Computed properties of Ni4FeGa5 (P4/mmm)

Ni4FeGa5 was modelled from Ru4FeGa5 (P4/mmm) by replacing Ru by Ni.

VASP relaxed the cell in r2SCAN, with PBE PAW potentials (Fe, Ni, Ga_d), a 450 eV cutoff, Gaussian smearing of 0.1 eV. A copy was also relaxed with PBEsol (VASP) and the machine-learned potential PET-OMat-S.

Computing times, on virtual CPUs of a shared Intel Xeon server
Method | k-points | One run
r2SCAN (VASP) | 10×10×2 | not given
PBEsol (VASP) | 10×10×2 | not given
MGGAC (VASP) | 10×10×2 | not given
PET-OMat-S | n/a | under 1 s on 1 CPU
PBEsol+DMFT (w2dynamics) | 12×12×2 | 14 min on 8 CPUs
One run is the wall time to compute the 10-atom cell from scratch, at fixed geometry with those k-points, plus any analysis of its bands, orbitals and charges, which differs between methods. DMFT's k-points and times are for primitive cells, which can have fewer atoms, and one run covers its bands and all the iterations of its loop.

The properties listed below are for a state with no moment on Fe or Ni. The density of states is a broadened average over interpolated bands, and can be 20% or more from the value at the Fermi level itself.

data_Ni4FeGa5
_symmetry_space_group_name_H-M 'P4/mmm'
_symmetry_Int_Tables_number 123
_cell_length_a 2.886
_cell_length_b 2.886
_cell_length_c 14.231
_cell_angle_alpha 90
_cell_angle_beta 90
_cell_angle_gamma 90
loop_
_atom_site_label
_atom_site_fract_x
_atom_site_fract_y
_atom_site_fract_z
Fe1 0 0 0
Ga1 0.5 0.5 0.5
Ga2 0.5 0.5 0.0962
Ga3 0.5 0.5 0.2988
Ni1 0 0 0.1987
Ni2 0 0 0.3976

Formation energy (eV/atom): r2SCAN gives −0.278, PBEsol gives −0.373, PET-OMat-S gives −0.297
Volume per atom (Å³): r2SCAN gives 11.85, PBEsol gives 11.79, PET-OMat-S gives 12.29
Bulk modulus (GPa): PET-OMat-S gives 155
Density of states at E_F (states/eV per atom): r2SCAN gives 0.42, PBEsol gives 0.49

It has no band gap in r2SCAN, and the states at the Fermi level are mainly Ni d and Fe d. Dynamical mean-field theory (PBEsol+DMFT in w2dynamics; U = 6.6 eV and J = 0.82 eV on Fe d; U = 8.5 eV and J = 0.93 eV on Ni d) describes the paramagnet at 600 K. Such results depend on U and J. The paramagnet is a Fermi liquid. It has a mass enhancement of 1.3 and no large unscreened d moment.

At 0 K, PET-OMat-S finds no imaginary vibration in a supercell of 40 atoms.